Relaxed structures from a DFT study of K on Si's site in Si (Fd-3m)

They can include metastable forms and reference structures, such as a clean host or a free molecule. Learned potentials proposed many of the starting structures, and made any amorphous part.

A periodic cell (KSi53, atomic moments summing to 0.4 μB), relaxed in r2SCAN:
54
Lattice="8.1665 -8.1665 0 8.1665 0 8.1665 0 -8.1665 8.1665" pbc="T T T"
Si 4.713 -3.424 2.057
Si 7.18 -5.972 2.253
Si 2.224 -1.035 2.343
Si 6.066 -7.565 3.442
Si 3.363 -4.802 3.416
Si 8.752 -10.285 3.473
Si 10.157 -6.155 4.73
Si 7.439 -8.882 4.781
Si 4.726 -6.136 4.786
Si 2.041 -3.471 4.824
Si 7.477 -3.386 4.753
Si 4.772 -0.677 4.761
Si 8.749 -12.933 6.121
Si 6.059 -10.243 6.132
Si 11.562 -10.202 6.12
Si 3.397 -7.537 6.088
Si 8.809 -7.505 6.113
Si 6.111 -4.756 6.111
Si 2.781 -5.353 6.666
Si 7.431 -11.579 7.494
Si 4.725 -8.862 7.489
Si 10.185 -8.851 7.461
Si 12.88 -6.159 7.454
Si 7.462 -6.126 7.459
Si 10.147 -3.428 7.452
Si 4.857 -3.296 7.467
Si 7.529 -0.611 7.509
K 9.582 -15.044 8.831
Si 6.046 -12.948 8.816
Si 11.682 -12.796 8.793
Si 3.36 -10.255 8.809
Si 8.815 -10.21 8.824
Si 14.357 -10.128 8.838
Si 6.109 -7.499 8.825
Si 11.537 -7.504 8.845
Si 8.813 -4.779 8.846
Si 10.193 -11.578 10.156
Si 7.464 -8.852 10.192
Si 12.902 -8.871 10.189
Si 4.738 -6.124 10.153
Si 10.18 -6.138 10.19
Si 7.446 -3.418 10.191
Si 8.825 -12.923 11.549
Si 6.103 -10.215 11.549
Si 11.575 -15.654 11.568
Si 14.248 -12.951 11.555
Si 11.53 -10.229 11.553
Si 8.821 -7.492 11.562
Si 12.881 -11.596 12.909
Si 10.175 -8.867 12.91
Si 7.442 -6.141 12.911
Si 14.295 -15.68 14.311
Si 11.515 -12.96 14.268
Si 8.797 -10.18 14.307

A periodic cell (KSi53, charge +2, atomic moments summing to 0.4 μB), relaxed in r2SCAN:
54
Lattice="8.1665 -8.1665 0 8.1665 0 8.1665 0 -8.1665 8.1665" pbc="T T T"
Si 4.756 -3.394 2.057
Si 7.2 -5.876 2.333
Si 2.293 -0.981 2.365
Si 8.777 -10.24 3.444
Si 6.102 -7.55 3.426
Si 3.39 -4.773 3.397
Si 4.774 -6.107 4.75
Si 7.471 -3.385 4.747
Si 4.761 -0.682 4.746
Si 7.472 -8.853 4.798
Si 10.193 -6.123 4.777
Si 2.057 -3.412 4.775
Si 8.764 -12.894 6.082
Si 6.092 -10.215 6.14
Si 11.571 -10.193 6.131
Si 3.433 -7.52 6.068
Si 8.838 -7.483 6.128
Si 6.13 -4.75 6.126
Si 2.613 -5.516 6.858
Si 7.153 -0.998 7.183
Si 7.473 -11.548 7.498
Si 4.76 -8.828 7.495
Si 10.203 -8.837 7.472
Si 7.483 -6.116 7.47
Si 12.903 -6.132 7.494
Si 4.787 -3.37 7.483
Si 10.186 -3.412 7.494
K 9.124 -15.429 8.564
Si 6.098 -12.921 8.82
Si 3.4 -10.217 8.819
Si 8.842 -10.187 8.835
Si 6.13 -7.472 8.834
Si 11.55 -7.488 8.848
Si 8.832 -4.769 8.847
Si 11.606 -12.873 8.864
Si 14.274 -10.216 8.92
Si 10.193 -11.546 10.181
Si 7.482 -8.834 10.182
Si 12.892 -8.843 10.209
Si 4.766 -6.125 10.178
Si 10.202 -6.117 10.191
Si 7.479 -3.431 10.213
Si 8.839 -7.478 11.538
Si 11.577 -15.603 11.58
Si 8.882 -12.907 11.576
Si 14.259 -12.931 11.575
Si 6.133 -10.183 11.55
Si 11.554 -10.219 11.576
Si 12.909 -11.572 12.936
Si 10.189 -8.829 12.892
Si 7.477 -6.135 12.889
Si 14.265 -15.612 14.271
Si 11.556 -12.928 14.304
Si 8.879 -10.212 14.27

A periodic cell (KSi127, charge -1), relaxed in r2SCAN:
128
Lattice="10.8887 -10.8887 0 10.8887 0 10.8887 0 -10.8887 10.8887" pbc="T T T"
K 11.476 -10.114 1.826
Si 7.553 -6.193 2.082
Si 4.759 -3.399 2.061
Si 2.572 -1.212 2.461
Si 9.505 -8.143 2.605
Si 11.555 -13.002 3.45
Si 6.118 -7.496 3.429
Si 3.39 -4.757 3.42
Si 8.735 -10.187 3.471
Si 12.906 -8.85 4.749
Si 10.21 -11.545 4.751
Si 4.757 -6.119 4.763
Si 2.035 -3.433 4.821
Si 7.479 -3.397 4.76
Si 4.795 -0.674 4.822
Si 7.418 -8.851 4.851
Si 10.212 -6.056 4.854
Si 8.847 -12.923 6.113
Si 14.291 -12.931 6.149
Si 11.562 -10.202 6.138
Si 3.405 -7.483 6.133
Si 6.121 -4.76 6.129
Si 11.564 -15.676 6.162
Si 6.082 -10.214 6.189
Si 8.832 -7.472 6.152
Si 10.202 -14.283 7.481
Si 7.486 -11.577 7.494
Si 12.927 -11.566 7.496
Si 4.732 -8.851 7.519
Si 10.199 -8.839 7.497
Si 15.644 -8.841 7.482
Si 2.04 -6.14 7.499
Si 7.475 -6.115 7.51
Si 12.937 -6.129 7.494
Si 4.765 -3.405 7.504
Si 10.21 -3.37 7.519
Si 7.501 -0.684 7.499
Si 8.842 -15.644 8.842
Si 11.627 -18.421 8.861
Si 14.295 -15.666 8.86
Si 6.133 -12.946 8.856
Si 11.561 -12.929 8.855
Si 17.026 -12.937 8.861
Si 3.35 -10.158 8.874
Si 8.842 -10.21 8.858
Si 14.288 -10.2 8.855
Si 6.102 -7.476 8.864
Si 11.569 -7.483 8.858
Si 8.836 -4.743 8.864
Si 18.362 -8.894 10.149
Si 10.254 -16.999 10.15
Si 7.479 -14.31 10.23
Si 12.931 -14.292 10.207
Si 10.205 -11.567 10.22
Si 15.654 -11.569 10.205
Si 4.775 -11.531 10.165
Si 7.48 -8.838 10.208
Si 12.927 -8.845 10.22
Si 4.752 -6.129 10.247
Si 10.2 -6.119 10.209
Si 15.67 -6.12 10.23
Si 7.49 -3.393 10.247
Si 12.892 -3.415 10.164
Si 1.933 -8.951 10.271
Si 10.314 -0.568 10.275
Si 8.834 -18.363 11.416
Si 14.233 -18.423 11.49
Si 3.45 -12.979 11.452
Si 19.784 -12.873 11.49
Si 6.145 -15.675 11.63
Si 11.563 -15.648 11.572
Si 17.008 -15.648 11.566
Si 8.841 -12.934 11.58
Si 14.293 -12.93 11.572
Si 6.128 -10.212 11.573
Si 11.567 -10.208 11.588
Si 17.008 -10.201 11.571
Si 8.843 -7.482 11.577
Si 14.293 -7.481 11.579
Si 11.572 -4.768 11.573
Si 12.935 -17.027 12.898
Si 10.205 -14.29 12.939
Si 15.655 -14.292 12.934
Si 7.484 -11.57 12.938
Si 12.934 -11.574 12.939
Si 18.389 -11.573 12.896
Si 4.75 -8.83 12.888
Si 10.203 -8.842 12.941
Si 15.649 -8.843 12.938
Si 7.478 -6.117 12.929
Si 12.931 -6.123 12.939
Si 10.192 -3.389 12.889
Si 14.364 -21.086 14.337
Si 17.005 -18.383 14.284
Si 14.279 -15.658 14.286
Si 8.857 -15.649 14.318
Si 19.743 -15.644 14.283
Si 6.116 -12.918 14.308
Si 11.567 -12.932 14.304
Si 17.02 -12.917 14.286
Si 8.846 -10.212 14.304
Si 14.292 -10.207 14.303
Si 11.572 -7.486 14.303
Si 11.548 -18.264 14.361
Si 15.649 -17.014 15.64
Si 18.374 -14.289 15.641
Si 12.928 -14.296 15.662
Si 10.209 -11.569 15.664
Si 15.656 -11.567 15.662
Si 7.479 -8.846 15.656
Si 12.931 -8.848 15.664
Si 10.207 -6.119 15.655
Si 14.283 -18.376 17
Si 19.741 -18.38 17.017
Si 17.011 -15.651 17.01
Si 8.843 -12.934 17.02
Si 14.286 -12.925 17.019
Si 11.567 -10.206 17.029
Si 17.036 -21.093 17.053
Si 11.576 -15.61 17.081
Si 18.374 -17.013 18.367
Si 15.651 -14.292 18.372
Si 12.928 -11.568 18.39
Si 10.207 -8.847 18.392
Si 19.781 -21.157 19.749
Si 17.005 -18.37 19.731
Si 14.305 -15.664 19.744
Si 11.518 -12.877 19.764

A periodic cell (KSi127, charge +1), relaxed in r2SCAN:
128
Lattice="10.8887 -10.8887 0 10.8887 0 10.8887 0 -10.8887 10.8887" pbc="T T T"
Si 7.471 -6.115 2.058
Si 4.789 -3.424 2.06
Si 9.873 -8.604 2.32
Si 2.389 -1.111 2.447
Si 8.788 -10.283 3.437
Si 6.121 -7.498 3.403
Si 3.4 -4.773 3.404
Si 11.488 -13 3.45
Si 10.196 -11.579 4.802
Si 12.922 -8.863 4.771
Si 7.477 -8.845 4.777
Si 4.763 -6.133 4.763
Si 10.209 -6.101 4.785
Si 2.053 -3.423 4.783
Si 7.497 -3.405 4.767
Si 4.816 -0.692 4.804
Si 11.562 -15.649 6.126
Si 8.83 -12.952 6.145
Si 14.295 -12.929 6.128
Si 6.143 -10.227 6.116
Si 11.568 -10.216 6.139
Si 3.403 -7.494 6.128
Si 8.857 -7.492 6.123
Si 6.128 -4.768 6.119
Si 10.208 -14.296 7.492
Si 7.486 -11.576 7.494
Si 12.934 -11.575 7.491
Si 15.645 -8.851 7.486
Si 4.796 -8.85 7.462
Si 10.209 -8.849 7.491
Si 2.045 -6.117 7.476
Si 7.5 -6.12 7.479
Si 12.928 -6.133 7.488
Si 4.772 -3.4 7.482
Si 10.216 -3.393 7.495
Si 7.493 -0.683 7.492
Si 11.512 -18.342 8.81
Si 8.837 -15.652 8.85
Si 14.294 -15.644 8.842
Si 11.566 -12.931 8.85
Si 17.021 -12.931 8.85
Si 3.448 -10.241 8.798
Si 8.851 -10.216 8.85
Si 6.143 -7.487 8.838
Si 8.854 -4.757 8.849
Si 6.122 -12.938 8.853
Si 14.289 -10.211 8.852
Si 11.57 -7.492 8.854
Si 2.672 -8.199 9.555
Si 10.205 -16.995 10.215
Si 7.492 -14.285 10.209
Si 12.938 -14.284 10.2
Si 4.779 -11.562 10.217
Si 10.215 -11.568 10.21
Si 15.649 -11.577 10.204
Si 12.931 -8.851 10.211
Si 18.352 -8.874 10.186
Si 7.501 -8.842 10.2
Si 4.837 -6.06 10.181
Si 10.206 -6.13 10.204
Si 15.644 -6.128 10.21
Si 7.503 -3.389 10.21
Si 12.898 -3.414 10.195
Si 10.203 -0.652 10.26
Si 8.798 -18.359 11.521
Si 3.429 -12.981 11.53
Si 19.747 -12.917 11.549
Si 14.403 -18.268 11.564
Si 6.131 -15.658 11.556
Si 11.571 -15.637 11.565
Si 17.057 -15.614 11.575
Si 8.854 -12.929 11.571
Si 14.291 -12.931 11.574
Si 6.151 -10.21 11.566
Si 11.573 -10.21 11.576
Si 17 -10.214 11.572
Si 8.853 -7.489 11.575
Si 14.289 -7.49 11.576
Si 11.568 -4.779 11.574
K 12.277 -20.624 11.693
Si 12.934 -17.001 12.91
Si 10.215 -14.284 12.932
Si 15.651 -14.298 12.924
Si 7.502 -11.568 12.933
Si 12.932 -11.572 12.933
Si 18.344 -11.605 12.911
Si 4.785 -8.851 12.912
Si 15.645 -8.855 12.932
Si 10.213 -8.849 12.933
Si 7.486 -6.129 12.924
Si 12.928 -6.134 12.934
Si 10.176 -3.433 12.906
Si 14.352 -21.089 14.342
Si 11.587 -18.356 14.305
Si 17.014 -18.374 14.297
Si 8.857 -15.651 14.288
Si 14.294 -15.658 14.297
Si 19.726 -15.668 14.303
Si 6.143 -12.929 14.292
Si 11.573 -12.929 14.3
Si 16.996 -12.944 14.303
Si 8.854 -10.206 14.299
Si 14.29 -10.213 14.299
Si 11.569 -7.489 14.3
Si 15.65 -17.019 15.654
Si 12.936 -14.289 15.653
Si 18.366 -14.302 15.654
Si 10.211 -11.569 15.656
Si 15.648 -11.574 15.657
Si 7.491 -8.845 15.653
Si 12.933 -8.848 15.651
Si 10.209 -6.129 15.657
Si 17.038 -21.084 17.039
Si 14.289 -18.378 17.014
Si 19.737 -18.376 17.023
Si 17.009 -15.658 17.024
Si 11.584 -15.64 17.029
Si 8.854 -12.929 17.02
Si 14.289 -12.93 17.027
Si 11.573 -10.207 17.015
Si 18.37 -17.02 18.379
Si 15.647 -14.296 18.381
Si 12.908 -11.58 18.38
Si 10.19 -8.875 18.373
Si 17.002 -18.376 19.736
Si 14.284 -15.656 19.739
Si 19.747 -21.132 19.759
Si 11.532 -12.897 19.775

A periodic cell (KSi127, charge +2, atomic moments summing to 0.4 μB), relaxed in r2SCAN:
128
Lattice="10.8887 -10.8887 0 10.8887 0 10.8887 0 -10.8887 10.8887" pbc="T T T"
Si 7.472 -6.113 2.057
Si 4.776 -3.415 2.057
Si 9.944 -8.604 2.333
Si 2.29 -0.952 2.342
Si 11.516 -12.971 3.446
Si 8.807 -10.258 3.444
Si 6.119 -7.494 3.399
Si 3.394 -4.768 3.399
Si 10.199 -11.576 4.803
Si 7.473 -8.838 4.777
Si 12.93 -8.845 4.794
Si 4.766 -6.122 4.759
Si 10.195 -6.11 4.778
Si 2.05 -3.415 4.778
Si 7.483 -3.404 4.76
Si 4.777 -0.69 4.779
Si 11.554 -15.636 6.116
Si 8.833 -12.943 6.147
Si 14.285 -12.924 6.131
Si 6.142 -10.222 6.114
Si 11.566 -10.209 6.139
Si 3.402 -7.486 6.115
Si 8.851 -7.491 6.131
Si 6.124 -4.763 6.123
Si 4.8 -8.836 7.448
Si 10.207 -14.292 7.496
Si 7.485 -11.569 7.496
Si 12.927 -11.568 7.494
Si 10.208 -8.848 7.494
Si 15.647 -8.846 7.496
Si 2.052 -6.091 7.451
Si 7.487 -6.123 7.482
Si 12.929 -6.127 7.496
Si 4.764 -3.401 7.482
Si 10.192 -3.427 7.458
Si 7.457 -0.693 7.457
Si 11.53 -18.314 8.783
Si 3.463 -10.241 8.782
Si 8.839 -15.652 8.852
Si 14.291 -15.644 8.851
Si 6.122 -12.934 8.853
Si 11.566 -12.928 8.853
Si 17.007 -12.928 8.853
Si 8.848 -10.209 8.852
Si 14.286 -10.208 8.853
Si 6.132 -7.485 8.85
Si 11.568 -7.488 8.853
Si 8.847 -4.768 8.853
Si 2.607 -8.276 9.643
Si 9.81 -1.077 9.84
Si 10.213 -16.996 10.215
Si 7.49 -14.285 10.211
Si 12.933 -14.282 10.205
Si 4.779 -11.56 10.216
Si 10.209 -11.566 10.21
Si 15.643 -11.572 10.207
Si 18.353 -8.855 10.215
Si 7.494 -8.842 10.205
Si 12.926 -8.849 10.211
Si 4.794 -6.093 10.206
Si 10.204 -6.132 10.207
Si 15.644 -6.131 10.213
Si 7.462 -3.424 10.205
Si 12.921 -3.422 10.214
K 11.736 -20.949 11.17
Si 8.828 -18.361 11.543
Si 3.416 -12.948 11.544
Si 14.348 -18.315 11.611
Si 6.123 -15.653 11.557
Si 11.571 -15.636 11.568
Si 17.017 -15.646 11.587
Si 19.68 -12.984 11.625
Si 8.85 -12.926 11.572
Si 14.289 -12.93 11.575
Si 6.141 -10.204 11.568
Si 11.567 -10.208 11.574
Si 16.997 -10.213 11.571
Si 8.846 -7.486 11.575
Si 14.285 -7.49 11.574
Si 11.563 -4.779 11.571
Si 12.926 -16.987 12.926
Si 10.209 -14.285 12.927
Si 15.647 -14.291 12.931
Si 7.491 -11.566 12.928
Si 12.929 -11.568 12.929
Si 18.338 -11.572 12.935
Si 4.788 -8.85 12.925
Si 10.207 -8.847 12.928
Si 15.645 -8.85 12.929
Si 7.484 -6.128 12.931
Si 12.926 -6.13 12.929
Si 10.203 -3.438 12.935
Si 14.32 -21.057 14.325
Si 17.014 -18.37 14.301
Si 11.607 -18.345 14.324
Si 19.724 -15.665 14.308
Si 8.852 -15.646 14.286
Si 14.293 -15.649 14.302
Si 6.13 -12.922 14.287
Si 11.569 -12.928 14.289
Si 17 -12.941 14.307
Si 8.847 -10.206 14.289
Si 14.289 -10.21 14.291
Si 11.565 -7.487 14.291
Si 12.926 -14.287 15.649
Si 10.204 -11.571 15.64
Si 7.487 -8.849 15.649
Si 12.934 -8.842 15.641
Si 15.65 -17.014 15.656
Si 18.37 -14.294 15.66
Si 15.647 -11.566 15.653
Si 10.21 -6.129 15.654
Si 17.001 -21.081 17.01
Si 14.296 -18.367 17.029
Si 19.728 -18.372 17.015
Si 11.582 -15.662 17.01
Si 17.01 -15.655 17.023
Si 8.847 -12.926 17.003
Si 14.293 -12.936 17.015
Si 11.569 -10.207 16.988
Si 12.922 -11.559 18.346
Si 10.215 -8.855 18.346
Si 18.373 -17.016 18.38
Si 15.649 -14.291 18.38
Si 19.689 -21.065 19.69
Si 17.009 -18.371 19.741
Si 14.294 -15.655 19.74
Si 11.601 -12.973 19.69

A periodic cell (KSi127, charge -1), relaxed in r2SCAN:
128
Lattice="10.8887 -10.8887 0 10.8887 0 10.8887 0 -10.8887 10.8887" pbc="T T T"
K 11.502 -10.141 1.79
Si 7.523 -6.163 2.048
Si 4.762 -3.403 2.036
Si 2.64 -1.279 2.6
Si 9.497 -8.137 2.702
Si 6.128 -7.491 3.413
Si 3.395 -4.753 3.407
Si 11.548 -13.002 3.469
Si 8.751 -10.212 3.483
Si 10.2 -11.561 4.778
Si 7.432 -8.846 4.833
Si 12.921 -8.839 4.777
Si 4.759 -6.123 4.759
Si 10.205 -6.071 4.833
Si 2.038 -3.433 4.813
Si 7.483 -3.398 4.758
Si 4.793 -0.677 4.812
Si 8.842 -12.93 6.13
Si 14.291 -12.93 6.14
Si 11.564 -10.203 6.142
Si 3.402 -7.485 6.128
Si 8.833 -7.473 6.145
Si 6.121 -4.761 6.128
Si 11.565 -15.68 6.159
Si 6.082 -10.21 6.176
Si 10.204 -14.294 7.493
Si 7.479 -11.571 7.497
Si 12.93 -11.569 7.498
Si 4.738 -8.846 7.513
Si 10.198 -8.837 7.497
Si 15.654 -8.844 7.493
Si 2.04 -6.14 7.497
Si 7.475 -6.114 7.51
Si 12.931 -6.119 7.497
Si 4.764 -3.403 7.503
Si 10.206 -3.378 7.513
Si 7.5 -0.681 7.497
Si 11.586 -18.399 8.841
Si 8.842 -15.651 8.851
Si 14.287 -15.662 8.857
Si 6.127 -12.938 8.855
Si 11.564 -12.93 8.854
Si 17.022 -12.926 8.858
Si 3.367 -10.191 8.854
Si 8.84 -10.206 8.855
Si 14.29 -10.204 8.854
Si 6.105 -7.48 8.863
Si 11.567 -7.481 8.855
Si 8.841 -4.745 8.865
Si 10.232 -17.015 10.179
Si 7.474 -14.307 10.223
Si 12.926 -14.295 10.214
Si 10.202 -11.569 10.215
Si 15.655 -11.566 10.215
Si 4.764 -11.547 10.184
Si 1.949 -8.929 10.187
Si 18.376 -8.872 10.179
Si 7.476 -8.843 10.214
Si 12.93 -8.841 10.215
Si 4.74 -6.137 10.234
Si 10.205 -6.116 10.214
Si 15.667 -6.114 10.223
Si 7.497 -3.38 10.234
Si 12.908 -3.403 10.184
Si 10.289 -0.59 10.186
Si 8.837 -18.365 11.485
Si 14.218 -18.437 11.523
Si 3.441 -12.969 11.498
Si 19.797 -12.859 11.523
Si 6.138 -15.667 11.607
Si 11.561 -15.653 11.573
Si 17.008 -15.648 11.572
Si 8.84 -12.935 11.572
Si 14.288 -12.928 11.571
Si 6.12 -10.21 11.573
Si 11.566 -10.206 11.575
Si 17.014 -10.201 11.574
Si 8.842 -7.481 11.571
Si 14.296 -7.479 11.572
Si 11.57 -4.759 11.574
Si 12.93 -17.027 12.914
Si 10.202 -14.289 12.939
Si 15.649 -14.289 12.935
Si 7.483 -11.571 12.935
Si 12.929 -11.568 12.937
Si 18.388 -11.57 12.913
Si 4.745 -8.835 12.908
Si 10.203 -8.843 12.934
Si 15.65 -8.842 12.939
Si 7.481 -6.12 12.933
Si 12.932 -6.123 12.935
Si 10.197 -3.384 12.908
Si 17.002 -18.378 14.282
Si 8.851 -15.655 14.301
Si 14.28 -15.658 14.283
Si 19.74 -15.642 14.282
Si 6.113 -12.924 14.295
Si 11.567 -12.931 14.297
Si 17.019 -12.92 14.283
Si 8.842 -10.207 14.294
Si 14.291 -10.206 14.297
Si 11.568 -7.481 14.293
Si 14.363 -21.075 14.357
Si 11.571 -18.278 14.371
Si 15.645 -17.014 15.646
Si 18.375 -14.286 15.646
Si 12.926 -14.297 15.659
Si 10.206 -11.566 15.656
Si 15.658 -11.566 15.659
Si 7.476 -8.847 15.654
Si 12.926 -8.845 15.656
Si 10.207 -6.116 15.654
Si 17.04 -21.094 17.048
Si 14.29 -18.371 17.019
Si 19.73 -18.37 16.999
Si 17.011 -15.651 17.007
Si 8.845 -12.931 17.016
Si 14.292 -12.932 17.002
Si 11.567 -10.207 17.018
Si 11.569 -15.611 17.065
Si 18.373 -17.013 18.371
Si 15.651 -14.29 18.373
Si 12.935 -11.575 18.368
Si 10.198 -8.838 18.364
Si 19.759 -21.116 19.729
Si 17.012 -18.37 19.74
Si 14.298 -15.655 19.743
Si 11.552 -12.896 19.742

A periodic cell (KSi127, charge +1), relaxed in r2SCAN:
128
Lattice="10.8887 -10.8887 0 10.8887 0 10.8887 0 -10.8887 10.8887" pbc="T T T"
Si 7.476 -6.112 2.046
Si 4.804 -3.43 2.057
Si 9.977 -8.717 2.156
Si 2.586 -1.29 2.64
Si 8.8 -10.236 3.423
Si 6.123 -7.485 3.4
Si 3.405 -4.766 3.402
Si 11.489 -12.98 3.456
Si 10.191 -11.553 4.794
Si 12.917 -8.861 4.764
Si 7.475 -8.836 4.775
Si 4.768 -6.121 4.765
Si 10.217 -6.121 4.764
Si 2.056 -3.407 4.778
Si 7.506 -3.405 4.77
Si 4.842 -0.692 4.83
Si 11.565 -15.644 6.127
Si 8.832 -12.934 6.132
Si 14.301 -12.924 6.136
Si 6.136 -10.215 6.116
Si 11.57 -10.21 6.142
Si 3.404 -7.482 6.121
Si 8.858 -7.486 6.121
Si 6.132 -4.76 6.125
Si 10.206 -14.285 7.485
Si 7.482 -11.566 7.494
Si 12.936 -11.57 7.495
Si 4.801 -8.826 7.461
Si 10.209 -8.842 7.493
Si 15.644 -8.843 7.482
Si 2.055 -6.096 7.468
Si 7.505 -6.112 7.481
Si 12.93 -6.125 7.485
Si 4.775 -3.395 7.491
Si 10.221 -3.388 7.495
Si 7.501 -0.675 7.498
Si 11.485 -18.311 8.778
Si 8.83 -15.637 8.834
Si 6.113 -12.929 8.844
Si 11.567 -12.928 8.847
Si 3.442 -10.229 8.785
Si 8.85 -10.209 8.848
Si 14.291 -10.203 8.85
Si 6.15 -7.477 8.844
Si 11.572 -7.482 8.85
Si 14.3 -15.639 8.851
Si 17.022 -12.92 8.854
Si 8.86 -4.749 8.852
Si 2.436 -8.38 9.714
Si 10.189 -16.978 10.212
Si 7.482 -14.28 10.206
Si 12.936 -14.28 10.205
Si 4.774 -11.554 10.219
Si 10.214 -11.563 10.209
Si 15.651 -11.565 10.208
Si 7.502 -8.839 10.207
Si 12.932 -8.842 10.209
Si 18.34 -8.843 10.188
Si 4.826 -6.073 10.194
Si 10.21 -6.122 10.208
Si 15.642 -6.115 10.208
Si 7.496 -3.389 10.21
Si 12.906 -3.4 10.204
Si 10.142 -0.655 10.215
Si 8.796 -18.347 11.527
Si 3.453 -12.995 11.547
Si 14.351 -18.307 11.558
Si 6.14 -15.663 11.556
Si 11.568 -15.636 11.561
Si 17.043 -15.621 11.584
Si 8.852 -12.927 11.563
Si 14.293 -12.924 11.571
Si 19.733 -12.909 11.568
Si 6.149 -10.207 11.567
Si 11.574 -10.203 11.571
Si 17.004 -10.203 11.571
Si 8.854 -7.479 11.574
Si 14.29 -7.481 11.57
Si 11.57 -4.769 11.575
K 12.402 -21.013 11.829
Si 12.914 -17.011 12.913
Si 10.209 -14.283 12.929
Si 15.644 -14.293 12.93
Si 7.501 -11.57 12.932
Si 12.933 -11.564 12.93
Si 18.346 -11.581 12.929
Si 4.774 -8.861 12.915
Si 10.214 -8.842 12.93
Si 15.648 -8.842 12.931
Si 7.486 -6.127 12.932
Si 12.932 -6.126 12.934
Si 10.186 -3.416 12.911
Si 11.56 -18.394 14.269
Si 17.003 -18.373 14.289
Si 8.858 -15.655 14.285
Si 14.282 -15.658 14.285
Si 19.728 -15.653 14.297
Si 6.15 -12.931 14.297
Si 11.571 -12.924 14.288
Si 16.994 -12.934 14.299
Si 8.855 -10.202 14.29
Si 14.291 -10.203 14.293
Si 11.569 -7.48 14.294
Si 14.383 -21.102 14.388
Si 15.642 -17.013 15.647
Si 12.925 -14.291 15.645
Si 10.21 -11.568 15.649
Si 7.486 -8.844 15.642
Si 12.932 -8.84 15.648
Si 18.364 -14.29 15.651
Si 15.644 -11.565 15.657
Si 10.211 -6.117 15.651
Si 14.283 -18.376 17.003
Si 19.725 -18.362 16.997
Si 17.003 -15.65 17.011
Si 11.576 -15.645 17.019
Si 8.858 -12.923 17.023
Si 14.28 -12.929 17.012
Si 11.569 -10.2 17.002
Si 17.054 -21.076 17.052
Si 10.181 -8.858 18.345
Si 18.365 -17.011 18.368
Si 15.64 -14.287 18.371
Si 12.906 -11.572 18.367
Si 19.729 -21.087 19.745
Si 16.991 -18.36 19.725
Si 14.282 -15.643 19.735
Si 11.542 -12.883 19.777

A periodic cell (KSi127, charge +3), relaxed in r2SCAN:
128
Lattice="10.8887 -10.8887 0 10.8887 0 10.8887 0 -10.8887 10.8887" pbc="T T T"
Si 7.467 -6.105 2.047
Si 4.786 -3.423 2.045
Si 9.885 -8.526 2.378
Si 2.357 -0.998 2.373
Si 11.516 -12.968 3.435
Si 8.808 -10.263 3.436
Si 6.12 -7.493 3.384
Si 3.396 -4.767 3.383
Si 4.766 -6.121 4.743
Si 7.483 -3.405 4.747
Si 10.209 -11.569 4.802
Si 7.465 -8.833 4.774
Si 12.929 -8.849 4.803
Si 10.193 -6.102 4.777
Si 2.054 -3.424 4.773
Si 4.786 -0.695 4.776
Si 11.546 -15.647 6.11
Si 8.835 -12.943 6.132
Si 14.284 -12.926 6.117
Si 6.134 -10.233 6.109
Si 11.568 -10.209 6.148
Si 3.404 -7.485 6.097
Si 8.852 -7.492 6.119
Si 6.124 -4.764 6.107
Si 4.801 -8.826 7.437
Si 2.064 -6.092 7.441
Si 10.186 -3.436 7.442
Si 7.454 -0.703 7.445
Si 10.209 -14.289 7.487
Si 7.49 -11.57 7.487
Si 12.934 -11.575 7.49
Si 10.204 -8.844 7.491
Si 15.649 -8.85 7.488
Si 7.486 -6.124 7.468
Si 12.929 -6.129 7.489
Si 4.763 -3.403 7.467
Si 11.531 -18.322 8.792
Si 8.839 -15.647 8.834
Si 14.29 -15.638 8.837
Si 6.129 -12.937 8.835
Si 11.564 -12.927 8.841
Si 16.999 -12.931 8.838
Si 3.458 -10.242 8.789
Si 8.85 -10.213 8.842
Si 14.286 -10.204 8.841
Si 6.139 -7.487 8.836
Si 11.573 -7.491 8.842
Si 8.848 -4.777 8.838
Si 2.487 -8.399 9.78
Si 9.768 -1.121 9.785
Si 10.217 -16.976 10.209
Si 7.491 -14.285 10.202
Si 12.935 -14.275 10.195
Si 4.798 -11.56 10.209
Si 10.211 -11.567 10.203
Si 15.635 -11.575 10.194
Si 12.926 -8.852 10.204
Si 18.336 -8.856 10.208
Si 7.501 -8.843 10.196
Si 4.792 -6.097 10.177
Si 10.203 -6.141 10.196
Si 15.647 -6.13 10.204
Si 7.452 -3.437 10.18
Si 12.922 -3.438 10.21
K 11.57 -21.084 11.303
Si 8.818 -18.347 11.519
Si 6.127 -15.653 11.538
Si 3.431 -12.959 11.523
Si 14.345 -18.32 11.622
Si 17.012 -15.656 11.586
Si 11.571 -15.618 11.56
Si 19.678 -12.989 11.617
Si 8.85 -12.926 11.557
Si 14.289 -12.929 11.568
Si 6.156 -10.205 11.561
Si 11.567 -10.209 11.561
Si 16.979 -10.212 11.559
Si 8.848 -7.488 11.567
Si 14.286 -7.49 11.556
Si 11.565 -4.795 11.56
Si 12.923 -16.968 12.921
Si 10.207 -14.275 12.926
Si 15.646 -14.289 12.925
Si 7.501 -11.57 12.925
Si 12.927 -11.567 12.918
Si 18.329 -11.565 12.919
Si 4.806 -8.854 12.922
Si 10.21 -8.849 12.919
Si 15.636 -8.846 12.924
Si 7.489 -6.132 12.927
Si 12.931 -6.14 12.924
Si 10.211 -3.447 12.921
Si 14.328 -21.047 14.326
Si 17.02 -18.365 14.3
Si 11.621 -18.336 14.327
Si 19.724 -15.662 14.298
Si 8.854 -15.647 14.274
Si 14.3 -15.645 14.299
Si 6.13 -12.924 14.274
Si 11.577 -12.927 14.281
Si 17.004 -12.943 14.297
Si 8.849 -10.2 14.281
Si 14.289 -10.216 14.28
Si 11.562 -7.488 14.28
Si 12.93 -14.284 15.646
Si 10.204 -11.573 15.627
Si 15.645 -11.571 15.644
Si 7.493 -8.847 15.645
Si 12.935 -8.843 15.626
Si 10.207 -6.133 15.644
Si 15.653 -17.012 15.655
Si 18.371 -14.295 15.653
Si 17.008 -21.074 17.001
Si 14.302 -18.364 17.023
Si 19.729 -18.368 17.007
Si 11.593 -15.659 17.002
Si 17.012 -15.653 17.014
Si 8.847 -12.929 16.988
Si 14.296 -12.935 17.009
Si 11.569 -10.207 16.97
Si 12.918 -11.554 18.335
Si 10.221 -8.859 18.334
Si 18.374 -17.014 18.371
Si 15.651 -14.291 18.372
Si 19.686 -21.058 19.682
Si 17.006 -18.366 19.723
Si 14.298 -15.658 19.724
Si 11.607 -12.982 19.68
